Magnetic moments of Nd2Cr15Ga2 (R-3m)

The starting structure is that of Ce2Fe15Ga2 (R-3m), with Ce replaced by Nd, and Fe replaced by Cr.

Method
VASP relaxed the atoms and the lattice in PBE, with PBE PAW potentials (Cr_pv, Ga_d, Nd_3), a 520 eV cutoff, Gaussian smearing of 0.1 eV and 4×4×4 k-points along the computed cell's own vectors. The spins are collinear and spin–orbit coupling is left out, so no moment has an orbital part. An atom's moment is the part within a sphere round it, so the atoms' moments needn't add up to the cell's.

Computing times, on virtual CPUs of a shared Intel Xeon server
Method | k-points | Work | Runs | Total CPU time
PBE (VASP) | 4×4×4 | 1 cell of 19 atoms, relaxed | 2 | 71 min
A total includes any relaxation, mostly from another method's geometry, and further runs for band edges, spin states, other properties or references, whose cells and meshes can differ.

The 4f electrons of Nd are frozen in the core, as in Nd³⁺, so no computed moment includes theirs. By Hund's rules the free ion has 3.27 μB, from spin and orbit together, and a crystal's field can lower that. The PBE formation energy is against the pure elements, each relaxed by the same method, and has no fitted corrections. In a test on known compounds, such values lay typically 0.05 eV per atom from measured enthalpies, and over 0.18 in one case of ten.

Results
Net spin moment of the 19-atom cell, without the 4f electrons of Nd: PBE gives 0.00 μB
Formation energy: PBE gives 0.266 eV/atom
Volume: PBE gives 14.19 Å³ per atom

In PBE the state given has no atom with a moment of 0.1 μB or more, and no gap or one of under 0.1 eV. Its spins started with sizes of 3 μB on Cr. The crystal was relaxed from a start with parallel spins. No antiparallel start was tried, and one might keep its moments. The relaxation kept the symmetry of the atoms and their starting spins. Any distortions of under 0.02 Å were then averaged out.

As the formation energy is positive, the crystal is unstable against its elements in this method.

Structure
The crystal is trigonal (R-3m). Its 19-atom cell in extended XYZ format, in Å:
19
Lattice="4.2388 2.4473 4.3309 -4.2388 2.4473 4.3309 0 -4.8946 4.3309" pbc="T T T"
Cr 0 -2.447 2.165
Cr -2.119 1.224 2.165
Cr 2.119 1.224 2.165
Cr -1.808 2.447 4.331
Cr 3.024 0.342 4.331
Cr -1.215 -2.79 4.331
Cr 1.215 -2.79 4.331
Cr -3.024 0.342 4.331
Cr 1.808 2.447 4.331
Cr 0 -2.414 6.567
Cr -2.09 1.207 6.567
Cr 2.09 1.207 6.567
Cr 0 2.414 6.425
Cr 2.09 -1.207 6.425
Cr -2.09 -1.207 6.425
Ga 0 0 11.685
Ga 0 0 1.308
Nd 0 0 8.578
Nd 0 0 4.415

Spin moments in μB, without the 4f electrons of Nd, in the same order of atoms:
PBE: 0.00 0.00 0.00 0.00 0.00 0.00 0.00 0.00 0.00 0.00 0.00 0.00 0.00 0.00 0.00 0.00 0.00 0.00 0.00